Crystal record: BaCuInSi2 (I-4m2)

This crystal was derived from BaCuAlSi2 (I-4m2) by replacing Al by In.

Structure relaxed by r2SCAN in our DFT code. Relaxed separately: PBEsol (our DFT code), the machine-learned potential PET-OMat-S and MS-B86bl (VASP).

Computing times, on virtual CPUs of a shared AMD EPYC server
Method | k-points | One run
r2SCAN (our DFT code) | 10×10×10 | 84 s on 1 CPU
PBEsol (our DFT code) | 10×10×10 | 56 s on 1 CPU
LAK (VASP) | 10×10×10 | not given
MS-B86bl (VASP) | 10×10×10 | not given
HSE06 (our DFT code) | 8×8×8 | 66 s on 6 CPUs
HISS (our DFT code) | 8×8×8 | 73 s on 6 CPUs
PET-OMat-S | n/a | under 1 s on 1 CPU
One run is the wall time to compute the 5-atom cell from scratch, at fixed geometry with those k-points, plus any analysis of its bands, orbitals and charges, which differs between methods.

MS-B86bl is a meta-GGA “made simple”, meant for molecules on metals. The density of states is a broadened average over interpolated bands, and can be 20% or more from the value at the Fermi level itself.

Property | Method and value
Formation energy (eV/atom) | r2SCAN gives −0.246, PBEsol gives −0.251, PET-OMat-S gives −0.194, MS-B86bl gives −0.156
Volume per atom (Å³) | r2SCAN gives 21.70, PBEsol gives 20.94, PET-OMat-S gives 22.07, MS-B86bl gives 21.67
Bulk modulus (GPa) | PBEsol gives 70, PET-OMat-S gives 62
Density of states at E_F (states/eV per atom) | r2SCAN gives 0.19, PBEsol gives 0.20, MS-B86bl gives 0.19
Highest phonon at Γ (cm⁻¹) | r2SCAN gives 375, PBEsol gives 384, PET-OMat-S gives 356

It has no band gap in r2SCAN. It has none in HSE06 or HISS either.

At 0 K, r2SCAN finds no imaginary vibration at the zone centre, though the hybrid HISS in our DFT code finds a vibration that is very soft or unstable.

{"space_group": "I-4m2 (No. 119)", "abc_angstrom": [4.558, 4.558, 10.447], "angles": [90, 90, 90], "sites": [["In", "2c", 0, 0.5, 0.25], ["Si", "4e", 0, 0, 0.3841], ["Cu", "2d", 0.5, 0, 0.25], ["Ba", "2a", 0, 0, 0]]}